Relaxed structures: In3Cu5O4

In In3Cu5O4 at 5 GPa, every Cu atom was replaced by Ag or Au. Each began in the structure of In3Cu5O4, and the atoms and the lattice relaxed at 5 GPa within its symmetry.

In3Ag5O4 (C2/m), at 5 GPa, relaxed in PBE (VASP):
{"group": "C2/m", "cell": {"a": 8.672, "b": 6.634, "c": 6.956, "beta": 91.75}, "sites": [["Ag", "2d", 0, 0.5, 0.5], ["Ag", "8j", 0.175, 0.2484, 0.2544], ["In", "2a", 0, 0, 0], ["In", "2b", 0, 0.5, 0], ["In", "2c", 0, 0, 0.5], ["O", "4i", 0.2395, 0.5, 0.9473], ["O", "4i", 0.2482, 0, 0.549]]}

In3Au5O4 (C2/m), at 5 GPa, relaxed in PBE (VASP):
{"group": "C2/m", "cell": {"a": 8.361, "b": 6.143, "c": 8.731, "beta": 97.34}, "sites": [["Au", "2d", 0, 0.5, 0.5], ["Au", "8j", 0.2387, 0.2529, 0.255], ["In", "2a", 0, 0, 0], ["In", "2b", 0, 0.5, 0], ["In", "2c", 0, 0, 0.5], ["O", "4i", 0.2119, 0.5, 0.4077], ["O", "4i", 0.2267, 0.5, 0.8877]]}
